Relaxed structures from a DFT study of Cr on Hf's site in HfZrO4 (Cmmm)

They can include metastable forms and reference structures, such as a clean host or a free molecule. Learned potentials proposed many of the starting structures, and made any amorphous part.

A periodic cell (CrHf23O96Zr24, charge +2), relaxed in r2SCAN:
144
Lattice="-13.71 0 0 -6.855 -6.8707 9.7154 -6.855 6.8707 9.7154" pbc="T T T"
O -8.974 0.001 0.005
O -4.757 0.003 0.002
Zr -10.387 0 1.588
Zr -3.523 0.001 1.682
Hf -13.734 -0.092 3.196
O -15.802 0.037 3.207
O -11.673 0.031 3.233
O -8.97 0 3.218
Hf -6.921 -0.007 3.217
O -4.793 0.002 3.244
O -13.731 -1.322 4.81
Zr -10.287 0.006 4.85
O -13.73 1.304 4.814
Zr -13.714 3.4 4.844
Zr -6.86 -3.43 4.863
O -10.274 -2.112 4.866
O -3.443 -2.104 4.858
O -6.872 -1.32 4.867
Zr -17.126 0.008 4.885
O -6.874 1.335 4.852
O -10.266 2.123 4.867
O -3.449 2.118 4.862
Zr -6.86 3.426 4.862
Hf -6.864 0.029 6.447
O -8.193 -3.472 6.513
O -5.528 -3.467 6.51
Hf -17.138 -3.432 6.483
O -15.061 -3.428 6.473
O -12.366 -3.436 6.474
Hf -10.29 -3.434 6.477
O -15.796 -0.001 6.476
Hf -13.709 0.014 6.451
O -11.637 -0.001 6.464
O -8.94 0.01 6.472
O -4.785 0.011 6.47
O -15.055 3.433 6.465
O -12.369 3.436 6.464
Hf -10.29 3.449 6.474
Hf -17.134 3.452 6.481
O -8.194 3.525 6.505
O -5.524 3.517 6.498
O -13.713 -5.557 8.09
O -17.144 -4.755 8.094
O -10.272 -4.775 8.112
Zr -13.715 -3.432 8.093
Zr -6.86 -3.273 8.104
O -17.158 -2.107 8.096
O -10.278 -2.111 8.092
O -13.715 -1.321 8.076
O -6.862 -1.271 8.107
Zr -17.147 0.006 8.1
Zr -10.294 0.006 8.09
O -13.715 1.32 8.076
O -6.862 1.364 8.081
O -17.146 2.118 8.086
O -10.286 2.122 8.085
Zr -13.712 3.43 8.093
Zr -6.852 3.423 8.124
O -17.142 4.761 8.101
O -10.284 4.78 8.114
O -13.71 5.547 8.104
O -6.883 -5.596 8.338
O -6.859 5.685 8.391
Cr -7.031 -6.721 9.599
O -18.576 -6.853 9.703
Hf -13.757 -6.863 9.71
O -8.751 -6.845 9.709
O -19.231 -3.426 9.706
Hf -17.133 -3.44 9.714
O -15.057 -3.428 9.715
O -12.371 -3.429 9.714
Hf -10.297 -3.426 9.715
O -8.203 -3.417 9.709
O -18.501 0.019 9.714
O -15.8 0.001 9.711
Hf -13.716 -0.007 9.686
O -11.635 0.002 9.711
O -8.94 0.018 9.713
Hf -20.579 0.1 9.741
O -19.222 3.414 9.713
Hf -17.136 3.438 9.717
O -15.056 3.432 9.714
O -12.369 3.432 9.715
Hf -10.291 3.429 9.716
O -8.207 3.422 9.707
O -20.561 -5.691 11.014
O -13.711 -5.549 11.334
O -17.141 -4.754 11.331
O -10.284 -4.77 11.316
Zr -13.714 -3.431 11.335
Zr -20.567 -3.336 11.313
O -17.154 -2.109 11.334
O -10.281 -2.111 11.338
O -20.571 -1.309 11.319
O -13.715 -1.313 11.335
Zr -17.148 0.004 11.325
Zr -10.293 0.004 11.334
O -13.716 1.322 11.326
O -17.136 2.113 11.339
O -10.294 2.118 11.339
Zr -13.714 3.437 11.333
Zr -20.569 3.509 11.328
O -17.153 4.758 11.339
O -10.273 4.775 11.325
O -20.589 5.567 11.262
O -13.711 5.552 11.331
O -20.576 1.341 11.356
O -21.906 -3.493 12.907
O -19.233 -3.486 12.914
Hf -17.136 -3.438 12.946
Hf -13.71 0.016 12.911
O -15.055 -3.419 12.961
O -12.371 -3.425 12.962
Hf -10.29 -3.436 12.953
O -22.659 0.005 12.964
Hf -20.575 0.024 12.979
O -18.489 0.005 12.963
O -15.791 0.004 12.951
O -11.644 0.007 12.96
Hf -17.141 3.436 12.953
O -15.053 3.423 12.967
O -12.374 3.426 12.967
Hf -10.285 3.435 12.959
O -21.916 3.451 12.955
O -19.225 3.453 12.957
Zr -17.127 0.002 14.54
O -17.15 -2.104 14.566
O -10.277 -2.108 14.56
O -20.583 -1.334 14.559
O -13.73 -1.308 14.591
Zr -10.291 0.004 14.574
O -20.582 1.315 14.586
O -13.732 1.3 14.629
O -17.136 2.107 14.582
O -10.294 2.114 14.577
Zr -20.57 3.417 14.571
Hf -13.735 -0.044 16.123
O -22.683 -0.006 16.202
Hf -20.631 -0.029 16.196
O -18.5 -0.004 16.178
O -15.786 -0.004 16.243
O -11.692 -0.001 16.219
Zr -24.067 0.002 17.844
Zr -17.252 0 17.75

A periodic cell (CrHf11O48Zr12, charge +2), relaxed in HSE06:
72
Lattice="6.855 -6.8707 0 -6.855 -6.8707 0 0 0 -9.7154" pbc="T T T"
Hf -0.046 -6.855 -9.684
O -0.014 -12.518 -8.339
O -0.018 -1.259 -8.296
Zr 0.011 -10.313 -8.128
O -3.419 -8.986 -8.095
O 3.445 -8.956 -8.116
O 0.011 -8.209 -8.1
Zr -3.513 -6.871 -8.142
O 0.01 -5.534 -8.093
O -3.419 -4.757 -8.095
O 3.446 -4.787 -8.115
Zr 0.01 -3.401 -8.125
Zr 3.298 -6.871 -8.019
Hf -0.008 -0.02 -6.649
O -1.309 -10.37 -6.502
O 1.332 -10.363 -6.501
Hf -3.414 -10.308 -6.487
O -4.808 -6.868 -6.493
O -2.121 -6.871 -6.471
Hf -0.074 -6.87 -6.483
O 2.079 -6.871 -6.451
O 4.76 -6.867 -6.52
Hf -3.413 -3.437 -6.488
O -1.312 -3.38 -6.494
O 1.335 -3.385 -6.493
O -0.024 -12.447 -4.891
Zr 0.014 -10.313 -4.875
O -3.4 -8.982 -4.861
O 3.418 -8.965 -4.861
O -0.019 -8.214 -4.865
Zr -3.435 -6.87 -4.87
Zr 3.482 -6.871 -4.867
O -0.019 -5.53 -4.864
O -3.402 -4.759 -4.858
O 3.419 -4.776 -4.859
Zr 0.013 -3.437 -4.872
O -0.024 -1.299 -4.898
Hf 6.846 -6.874 -3.402
O -2.117 -6.871 -3.257
Hf -0.076 -6.871 -3.283
O 2.077 -6.871 -3.277
O -1.304 -10.381 -3.22
O 1.33 -10.366 -3.224
Hf -3.412 -10.305 -3.24
O -4.833 -6.874 -3.218
O 4.786 -6.873 -3.191
Hf -3.412 -3.434 -3.24
O -1.304 -3.352 -3.218
O 1.331 -3.368 -3.223
Zr 3.283 -6.871 -1.701
Zr 0.015 -10.177 -1.611
O -3.408 -8.984 -1.633
O 3.437 -8.952 -1.611
O 0.017 -8.178 -1.63
Zr -3.5 -6.871 -1.583
O 0.016 -5.552 -1.635
O -3.41 -4.758 -1.636
O 3.44 -4.79 -1.614
Zr 0.016 -3.545 -1.606
O -0.016 -12.519 -1.264
O -0.01 -1.213 -1.233
Cr 6.601 -6.843 -0.117
Hf -3.418 -10.296 -0.005
O -1.32 -10.281 -0.019
O 1.341 -10.289 -0.017
O -4.764 -6.867 -0.012
O -2.096 -6.869 -0.006
O 2.113 -6.869 -0.005
O 4.946 -6.861 -0.011
O -1.321 -3.465 -0.018
O 1.343 -3.462 -0.014
Hf -3.417 -3.45 -0.005

A periodic cell (CrHf11O48Zr12, charge +1, net moment 1 μB), relaxed in HSE06:
72
Lattice="6.855 -6.8707 0 -6.855 -6.8707 0 0 0 -9.7154" pbc="T T T"
O 0.002 -12.503 -8.318
O 0 -1.258 -8.276
Zr 0.012 -10.317 -8.129
O -3.428 -8.99 -8.1
O 3.448 -8.961 -8.118
O 0.007 -8.209 -8.11
Zr -3.528 -6.877 -8.144
O 0.007 -5.538 -8.104
O -3.429 -4.762 -8.103
O 3.451 -4.791 -8.121
Zr 0.011 -3.402 -8.128
Zr 3.313 -6.877 -8.034
Hf -0.004 -0.013 -6.555
O -1.317 -10.366 -6.506
O 1.336 -10.358 -6.502
Hf -3.415 -10.312 -6.491
O -4.797 -6.87 -6.484
O -2.122 -6.876 -6.494
Hf -0.07 -6.876 -6.487
O 2.081 -6.876 -6.47
O 4.756 -6.87 -6.519
Hf -3.414 -3.443 -6.491
O -1.318 -3.391 -6.501
O 1.337 -3.398 -6.498
O -0.022 -12.441 -4.87
Zr 0.009 -10.337 -4.871
O -3.397 -8.989 -4.869
O 3.414 -8.973 -4.869
O -0.019 -8.216 -4.868
Zr -3.422 -6.876 -4.87
Zr 3.475 -6.876 -4.871
O -0.019 -5.537 -4.869
O -3.398 -4.763 -4.868
O 3.414 -4.779 -4.868
Zr 0.009 -3.428 -4.87
O -0.021 -1.311 -4.875
O -4.799 -6.873 -3.255
Hf -0.071 -6.874 -3.257
O 2.081 -6.875 -3.269
O -1.316 -10.367 -3.231
O 1.336 -10.357 -3.235
Hf -3.415 -10.31 -3.247
O -2.122 -6.875 -3.244
O 4.756 -6.874 -3.22
Hf -3.415 -3.442 -3.247
O -1.317 -3.382 -3.234
O 1.337 -3.392 -3.238
Hf -0.003 -0.016 -3.236
Zr 3.31 -6.876 -1.704
Zr 0.011 -10.292 -1.611
O -3.426 -8.99 -1.638
O 3.448 -8.96 -1.619
O 0.008 -8.207 -1.63
Zr -3.527 -6.877 -1.595
O 0.007 -5.535 -1.635
O -3.428 -4.762 -1.636
O 3.45 -4.792 -1.618
Zr 0.011 -3.424 -1.61
O -0.002 -12.514 -1.417
O 0.001 -1.24 -1.446
Hf -3.42 -10.3 -0.011
O -1.327 -10.286 -0.013
O 1.346 -10.281 -0.014
O -4.81 -6.881 -0.012
O -2.121 -6.873 -0.012
Hf -0.05 -6.855 -0.006
O 2.125 -6.873 -0.012
O 4.989 -6.885 -0.009
Cr 6.638 -6.852 -0.041
Hf -3.418 -3.452 -0.011
O -1.327 -3.458 -0.013
O 1.346 -3.465 -0.013

A periodic cell (CrHf11O48Zr12, net moment 2 μB), relaxed in HSE06:
72
Lattice="6.855 -6.8707 0 -6.855 -6.8707 0 0 0 -9.7154" pbc="T T T"
Hf -3.428 -10.301 -9.708
O -1.337 -10.283 -9.707
O 1.338 -10.283 -9.707
Hf 3.43 -10.302 -9.709
O -4.9 -6.868 -9.709
O -2.136 -6.866 -9.708
Hf 0 -6.86 -9.707
O 2.137 -6.866 -9.708
O 4.903 -6.868 -9.708
O -1.337 -3.448 -9.71
O 1.339 -3.449 -9.71
O 0.001 -12.439 -8.175
O 0.001 -1.26 -8.225
Zr 0.001 -10.338 -8.101
O -3.442 -8.968 -8.092
O 3.444 -8.969 -8.093
O 0.001 -8.199 -8.095
Zr -3.482 -6.865 -8.097
Zr 3.481 -6.863 -8.096
O 0.001 -5.524 -8.092
O -3.445 -4.761 -8.088
O 3.446 -4.761 -8.088
Zr 0.002 -3.394 -8.111
Hf 0 -13.724 -6.523
Hf -3.427 -10.296 -6.472
O -1.331 -10.321 -6.471
O 1.333 -10.32 -6.471
Hf 3.429 -10.296 -6.472
O -4.772 -6.874 -6.461
O -2.108 -6.867 -6.49
Hf 0 -6.87 -6.481
O 2.109 -6.868 -6.49
O 4.774 -6.874 -6.461
O -1.328 -3.394 -6.482
O 1.33 -3.394 -6.482
O 0.001 -12.418 -4.858
Zr -3.411 -6.866 -4.851
Zr 3.412 -6.866 -4.851
O 0.001 -5.535 -4.853
O -3.409 -4.76 -4.855
O 3.41 -4.76 -4.855
Zr 0.001 -3.414 -4.853
Zr 0.001 -10.321 -4.845
O -3.408 -8.973 -4.845
O 3.411 -8.973 -4.844
O 0.001 -8.198 -4.847
O 0 -1.314 -4.844
O -1.33 -10.34 -3.216
O 1.332 -10.34 -3.216
O -4.772 -6.855 -3.24
O -2.108 -6.866 -3.211
Hf 0.001 -6.859 -3.22
O 2.11 -6.866 -3.211
O 4.774 -6.854 -3.24
Hf -3.425 -3.438 -3.228
O -1.331 -3.412 -3.227
O 1.333 -3.411 -3.227
Hf 3.426 -3.438 -3.228
Hf 0.002 -0.011 -3.197
Zr 0.001 -10.325 -1.595
O -3.442 -8.972 -1.613
O 3.445 -8.972 -1.613
O 0.001 -8.206 -1.606
Zr -3.481 -6.87 -1.605
Zr 3.482 -6.869 -1.605
O 0.001 -5.531 -1.607
O -3.444 -4.766 -1.607
O 3.446 -4.765 -1.606
Zr 0.002 -3.388 -1.6
O 0.001 -12.478 -1.459
O 0 -1.288 -1.533
Cr -0.001 -13.734 -0.003

A periodic cell (CrHf11O48Zr12, charge -1, net moment 3 μB), relaxed in HSE06:
72
Lattice="6.855 -6.8707 0 -6.855 -6.8707 0 0 0 -9.7154" pbc="T T T"
Cr 0 -13.735 -9.711
Hf -3.427 -10.301 -9.708
O -1.339 -10.289 -9.708
O 1.34 -10.289 -9.708
Hf 3.428 -10.301 -9.708
O -4.81 -6.866 -9.708
O -2.117 -6.866 -9.708
Hf 0.001 -6.866 -9.708
O 2.119 -6.866 -9.708
O 4.811 -6.866 -9.709
O -1.339 -3.443 -9.708
O 1.34 -3.443 -9.708
O 0.001 -12.424 -8.131
Zr 0.001 -10.356 -8.099
O -3.434 -8.975 -8.088
O 3.436 -8.974 -8.088
O 0.001 -8.203 -8.092
Zr -3.489 -6.866 -8.111
Zr 3.491 -6.865 -8.11
O 0.001 -5.528 -8.092
O -3.434 -4.757 -8.087
O 3.436 -4.757 -8.087
Zr 0.001 -3.374 -8.1
O 0.001 -1.307 -8.134
Hf 0.001 -13.736 -6.521
Hf -3.427 -10.3 -6.472
O -1.335 -10.313 -6.471
O 1.336 -10.312 -6.471
Hf 3.428 -10.3 -6.472
O -4.763 -6.868 -6.459
O -2.1 -6.866 -6.482
Hf 0.001 -6.866 -6.485
O 2.102 -6.866 -6.483
O 4.764 -6.868 -6.459
O -1.334 -3.417 -6.471
O 1.336 -3.417 -6.472
O 0.001 -12.407 -4.852
Zr 0.001 -10.32 -4.851
Zr -3.401 -6.866 -4.851
Zr 3.402 -6.866 -4.851
O 0.001 -5.534 -4.851
O -3.416 -4.759 -4.851
O 3.418 -4.758 -4.851
Zr 0.001 -3.412 -4.851
O -3.416 -8.973 -4.85
O 3.418 -8.973 -4.849
O 0.001 -8.198 -4.85
O 0.001 -1.325 -4.848
Hf 0.001 -13.737 -3.184
Hf -3.427 -10.302 -3.229
O -1.334 -10.316 -3.229
O 1.336 -10.316 -3.229
Hf 3.429 -10.302 -3.229
O -4.762 -6.864 -3.243
O -2.101 -6.866 -3.219
Hf 0.001 -6.866 -3.216
O 2.102 -6.866 -3.219
O 4.764 -6.864 -3.242
O -1.335 -3.42 -3.229
O 1.336 -3.419 -3.229
O 0.001 -12.427 -1.564
Zr 0.001 -10.357 -1.601
O -3.435 -8.975 -1.614
O 3.436 -8.975 -1.614
O 0.001 -8.204 -1.609
Zr -3.489 -6.866 -1.591
Zr 3.49 -6.866 -1.591
O 0.001 -5.529 -1.608
O -3.434 -4.757 -1.613
O 3.436 -4.757 -1.613
Zr 0.001 -3.375 -1.601
O 0.001 -1.306 -1.569

A periodic cell (CrHf11O48Zr12, charge -2, net moment 4 μB), relaxed in HSE06:
72
Lattice="6.855 -6.8707 0 -6.855 -6.8707 0 0 0 -9.7154" pbc="T T T"
Zr 0.013 -10.356 -8.102
O -3.422 -9.003 -8.115
O 3.448 -9.002 -8.116
O 0.012 -8.205 -8.109
Zr -3.469 -6.891 -8.136
Zr 3.497 -6.891 -8.134
O 0.014 -5.553 -8.115
O -3.428 -4.782 -8.104
O 3.453 -4.781 -8.104
Zr 0.012 -3.389 -8.122
O 0.014 -1.356 -8.099
O 0.011 -12.321 -7.923
Hf -3.412 -10.319 -6.492
O -1.337 -10.266 -6.468
O 1.362 -10.266 -6.468
O -4.738 -6.914 -6.478
O -2.082 -6.894 -6.496
Hf 0.013 -6.882 -6.505
O 2.108 -6.894 -6.496
O 4.763 -6.914 -6.478
O -1.329 -3.461 -6.497
O 1.354 -3.461 -6.496
Hf -3.418 -3.448 -6.494
Hf 0.013 -0.021 -6.534
O 0.014 -12.422 -4.878
Zr 0.013 -10.348 -4.869
O -3.426 -9.003 -4.861
O 3.452 -9.004 -4.861
O 0.012 -8.224 -4.871
Zr -3.387 -6.895 -4.873
Zr 3.413 -6.895 -4.874
O 0.013 -5.569 -4.875
O -3.427 -4.787 -4.886
O 3.452 -4.788 -4.886
Zr 0.012 -3.448 -4.88
O 0.012 -1.37 -4.869
O 1.353 -10.329 -3.251
O -4.738 -6.88 -3.269
O 2.108 -6.899 -3.251
O 4.763 -6.878 -3.268
Hf -3.412 -3.474 -3.254
O -1.336 -3.525 -3.279
O 1.361 -3.524 -3.28
Hf 3.437 -3.474 -3.255
O -1.328 -10.33 -3.25
O -2.082 -6.898 -3.249
Hf 0.013 -6.909 -3.241
Hf 0.012 -0.03 -3.214
O 0.012 -1.471 -1.824
O 0.014 -12.437 -1.648
Zr 0.013 -10.406 -1.623
O -3.429 -9.011 -1.643
O 3.454 -9.011 -1.642
O 0.013 -8.241 -1.632
Zr -3.469 -6.898 -1.611
Zr 3.496 -6.899 -1.613
O 0.014 -5.587 -1.638
O -3.424 -4.788 -1.631
O 3.447 -4.788 -1.631
Zr 0.012 -3.438 -1.645
O -1.328 -10.32 -0.011
O 1.354 -10.319 -0.01
O -4.727 -6.896 -0.015
O -2.088 -6.897 -0.016
Hf 0.014 -6.896 -0.016
O 2.114 -6.896 -0.016
O 4.751 -6.896 -0.016
Hf -3.415 -3.461 -0.014
O -1.328 -3.472 -0.02
O 1.354 -3.472 -0.02
Hf 3.441 -3.46 -0.015
Cr 0.013 -0.024 -0.015

A periodic cell (CrHf11O48Zr12, charge -3, net moment 5 μB), relaxed in HSE06:
72
Lattice="6.855 -6.8707 0 -6.855 -6.8707 0 0 0 -9.7154" pbc="T T T"
O 1.333 -10.29 -9.713
O 4.781 -6.872 -9.714
O 1.333 -3.454 -9.712
Zr -0.003 -10.353 -8.097
O -3.449 -8.987 -8.095
O 3.451 -8.988 -8.096
O 0 -8.197 -8.098
Zr -3.485 -6.872 -8.121
Zr 3.489 -6.872 -8.122
O -0.001 -5.547 -8.098
O -3.449 -4.757 -8.095
O 3.451 -4.756 -8.095
Zr -0.003 -3.391 -8.097
O -0.002 -12.341 -7.969
O -0.002 -1.403 -7.969
O -1.338 -10.26 -6.463
O 1.338 -10.26 -6.466
O -4.756 -6.872 -6.466
O -2.092 -6.872 -6.487
Hf 0.002 -6.872 -6.49
O 2.094 -6.872 -6.484
O 4.757 -6.872 -6.461
O -1.338 -3.484 -6.463
O 1.338 -3.484 -6.465
Hf -3.428 -3.436 -6.477
Hf 3.427 -3.437 -6.477
Hf 0.001 -0.001 -6.51
O 0.001 -12.393 -4.858
Zr 0.001 -10.317 -4.858
O -3.439 -8.983 -4.859
O 3.44 -8.983 -4.857
O 0.001 -8.195 -4.858
Zr -3.401 -6.872 -4.858
Zr 3.403 -6.872 -4.858
O 0.001 -5.549 -4.858
O -3.439 -4.761 -4.859
O 3.441 -4.761 -4.857
Zr 0.001 -3.427 -4.858
O 0.001 -1.351 -4.858
O -1.336 -10.26 -3.251
O 1.34 -10.26 -3.253
O -4.755 -6.872 -3.255
O 4.757 -6.872 -3.25
O -1.336 -3.484 -3.25
O 1.34 -3.484 -3.253
O -2.092 -6.872 -3.232
Hf 0 -6.872 -3.226
O 2.094 -6.872 -3.229
Hf -3.425 -3.437 -3.239
Hf 3.429 -3.436 -3.239
Hf 0.001 -0.001 -3.206
O 0.003 -12.341 -1.747
O 0.004 -1.403 -1.747
Zr 0.005 -10.353 -1.619
O -3.45 -8.988 -1.621
O 3.451 -8.987 -1.621
O 0.002 -8.197 -1.618
Zr -3.487 -6.872 -1.594
Zr 3.487 -6.872 -1.595
O 0.002 -5.547 -1.618
O -3.45 -4.756 -1.621
O 3.451 -4.757 -1.621
Zr 0.005 -3.391 -1.619
O -1.331 -10.29 -0.003
O -4.78 -6.872 -0.002
O -2.103 -6.872 -0.001
Hf 0.001 -6.872 0
O 2.105 -6.872 0
O -1.331 -3.454 -0.004
Hf -3.427 -3.437 0
Hf 3.428 -3.437 0
Cr 0.001 -0.001 0

A periodic cell (CrHf11O48Zr12, charge -4, net moment 4 μB), relaxed in HSE06:
72
Lattice="6.855 -6.8707 0 -6.855 -6.8707 0 0 0 -9.7154" pbc="T T T"
O -1.425 -10.229 -9.71
O 1.426 -10.225 -9.708
Zr -0.001 -10.355 -8.159
Zr 3.494 -6.875 -8.184
O -3.486 -8.976 -8.084
O 3.487 -8.989 -8.098
O -0.025 -8.191 -8.096
Zr -3.496 -6.874 -8.11
O -0.026 -5.549 -8.093
O -3.419 -4.771 -8.088
O 3.417 -4.756 -8.104
Zr 0.001 -3.394 -8.087
O 0.033 -12.346 -7.964
O 0.027 -1.413 -7.955
Hf -3.409 -10.319 -6.478
Hf 3.408 -10.297 -6.479
O -4.75 -6.86 -6.455
O -2.102 -6.888 -6.485
Hf 0.022 -6.883 -6.491
O 2.078 -6.889 -6.454
Hf 6.829 -6.868 -6.513
O -1.342 -3.483 -6.462
O 1.342 -3.503 -6.46
O -1.372 -10.278 -6.44
O 1.371 -10.255 -6.439
O 4.772 -6.858 -6.431
O 0.02 -12.404 -4.858
Zr 0 -10.326 -4.854
O -3.47 -8.978 -4.859
O 3.474 -8.984 -4.858
O -0.025 -8.196 -4.858
Zr -3.399 -6.872 -4.857
Zr 3.404 -6.872 -4.859
O -0.022 -5.555 -4.858
O -3.419 -4.769 -4.858
O 3.419 -4.764 -4.858
Zr 0 -3.429 -4.858
O 0.02 -1.358 -4.858
O -1.375 -10.278 -3.28
O 1.377 -10.253 -3.284
O -4.75 -6.86 -3.261
O 2.081 -6.889 -3.255
O 4.769 -6.861 -3.277
O -1.342 -3.48 -3.255
O 1.342 -3.504 -3.255
Hf -3.409 -10.318 -3.237
Hf 3.409 -10.298 -3.237
O -2.101 -6.886 -3.231
Hf 0.023 -6.882 -3.225
Hf 6.828 -6.868 -3.205
O 0.034 -12.345 -1.756
O 0.031 -1.412 -1.761
Zr 0.004 -10.353 -1.561
O -3.485 -8.975 -1.632
O 3.486 -8.99 -1.617
O -0.027 -8.191 -1.619
Zr -3.497 -6.874 -1.607
O -0.028 -5.548 -1.623
O -3.419 -4.771 -1.626
O 3.419 -4.756 -1.613
Zr 0.001 -3.393 -1.629
Zr 3.497 -6.874 -1.528
Cr 0.019 -13.72 -0.002
O -4.759 -6.861 0
O -2.13 -6.878 0
Hf -0.013 -6.877 0
O 2.03 -6.871 -0.011
O 4.894 -6.853 -0.007
O -1.324 -3.45 0
O 1.324 -3.453 0
Hf -3.412 -3.441 0
Hf 3.413 -3.434 -0.002

A periodic cell (CrHf11O48Zr12, charge +1, net moment 1 μB), relaxed in DD-RSH-CAM:
72
Lattice="6.855 -6.8707 0 -6.855 -6.8707 0 0 0 -9.7154" pbc="T T T"
O 0.004 -12.498 -8.281
O 0.048 -1.29 -8.217
Zr -0.002 -10.332 -8.131
O -3.445 -8.985 -8.108
O 3.448 -8.961 -8.122
O -0.012 -8.205 -8.109
Zr -3.442 -6.879 -8.08
O -0.007 -5.551 -8.109
O -3.448 -4.771 -8.112
O 3.45 -4.793 -8.127
Zr 0.006 -3.405 -8.119
Zr 3.314 -6.877 -8.039
O -1.327 -10.357 -6.509
O 1.325 -10.343 -6.506
O -4.786 -6.863 -6.49
O -2.138 -6.876 -6.499
Hf -0.046 -6.869 -6.482
O 2.079 -6.875 -6.469
O 4.74 -6.874 -6.508
Hf 6.831 -6.893 -6.546
Hf -3.424 -3.441 -6.488
O -1.328 -3.404 -6.5
O 1.329 -3.428 -6.49
Hf 3.429 -3.447 -6.487
O -0.02 -12.435 -4.868
Zr 0 -10.332 -4.874
O -3.417 -8.986 -4.874
O 3.416 -8.976 -4.874
O -0.033 -8.206 -4.873
Zr -3.484 -6.874 -4.869
Zr 3.476 -6.874 -4.87
O -0.034 -5.544 -4.867
O -3.415 -4.763 -4.867
O 3.415 -4.773 -4.866
Zr 0 -3.415 -4.865
O -0.02 -1.314 -4.874
Hf -3.424 -10.307 -3.252
O 1.33 -10.322 -3.251
Hf 3.429 -10.302 -3.252
Hf -0.046 -6.88 -3.257
O 2.079 -6.874 -3.27
O -1.329 -10.343 -3.242
O -4.787 -6.886 -3.25
O -2.138 -6.874 -3.241
O 4.74 -6.877 -3.232
Hf 6.831 -6.854 -3.193
O -1.327 -3.391 -3.232
O 1.325 -3.406 -3.234
Zr -3.443 -6.87 -1.661
Zr 3.314 -6.871 -1.701
Zr 0.005 -10.35 -1.624
O -3.448 -8.978 -1.628
O 3.45 -8.956 -1.613
O -0.007 -8.198 -1.631
O -0.013 -5.543 -1.631
O -3.445 -4.765 -1.633
O 3.449 -4.789 -1.618
Zr -0.004 -3.417 -1.609
O 0.048 -12.458 -1.53
O 0.003 -1.251 -1.459
O -1.334 -10.293 -0.017
O 1.334 -10.286 -0.012
Cr -6.654 -6.878 -0.01
O -4.883 -6.875 -0.012
O -2.154 -6.875 -0.012
Hf -0.038 -6.876 -0.014
O 2.115 -6.875 -0.012
O 4.94 -6.875 -0.011
O -1.334 -3.456 -0.007
O 1.334 -3.464 -0.014
Hf -3.429 -3.444 -0.012
Hf 3.426 -3.434 -0.013

A periodic cell (CrHf11O48Zr12, net moment 2 μB), relaxed in DD-RSH-CAM:
72
Lattice="6.855 -6.8707 0 -6.855 -6.8707 0 0 0 -9.7154" pbc="T T T"
Hf -3.428 -10.301 -9.708
O -1.332 -10.284 -9.707
O 1.334 -10.284 -9.707
Hf 3.43 -10.302 -9.709
O -4.901 -6.867 -9.709
O -2.144 -6.866 -9.708
Hf 0 -6.861 -9.708
O 2.145 -6.866 -9.708
O 4.905 -6.868 -9.709
O -1.333 -3.448 -9.71
O 1.335 -3.448 -9.71
O 0.001 -12.448 -8.183
O 0.001 -1.254 -8.225
Zr 0 -10.337 -8.104
O -3.442 -8.972 -8.092
O 3.444 -8.972 -8.092
O 0.001 -8.196 -8.094
Zr -3.484 -6.866 -8.096
Zr 3.484 -6.865 -8.096
O 0.001 -5.526 -8.093
O -3.447 -4.759 -8.089
O 3.448 -4.76 -8.089
Zr 0.002 -3.392 -8.112
Hf 0 -13.728 -6.522
Hf -3.427 -10.297 -6.473
O -1.325 -10.323 -6.473
O 1.327 -10.322 -6.473
Hf 3.429 -10.297 -6.472
O -4.769 -6.872 -6.462
O -2.114 -6.867 -6.489
Hf 0 -6.869 -6.482
O 2.116 -6.868 -6.49
O 4.771 -6.873 -6.463
O -1.323 -3.395 -6.481
O 1.325 -3.395 -6.481
O 0.001 -12.42 -4.86
Zr -3.414 -6.866 -4.851
Zr 3.415 -6.865 -4.852
O 0.001 -5.538 -4.852
O -3.41 -4.757 -4.854
O 3.411 -4.757 -4.855
Zr 0.002 -3.413 -4.853
Zr 0 -10.321 -4.845
O -3.409 -8.976 -4.846
O 3.411 -8.975 -4.846
O 0.001 -8.195 -4.848
O 0 -1.312 -4.841
O -1.325 -10.339 -3.216
O 1.327 -10.338 -3.216
O -4.769 -6.857 -3.239
O -2.114 -6.866 -3.212
Hf 0.001 -6.86 -3.22
O 2.116 -6.866 -3.212
O 4.77 -6.857 -3.239
Hf -3.425 -3.437 -3.228
O -1.326 -3.409 -3.225
O 1.327 -3.409 -3.225
Hf 3.427 -3.436 -3.228
Hf 0.002 -0.005 -3.196
Zr 0.001 -10.33 -1.593
O -3.444 -8.973 -1.612
O 3.446 -8.973 -1.613
O 0.001 -8.206 -1.606
Zr -3.483 -6.868 -1.607
Zr 3.484 -6.867 -1.606
O 0.001 -5.534 -1.607
O -3.444 -4.762 -1.607
O 3.446 -4.762 -1.607
Zr 0.001 -3.389 -1.597
O 0.001 -12.485 -1.457
O 0 -1.28 -1.525
Cr -0.001 -13.735 -0.001
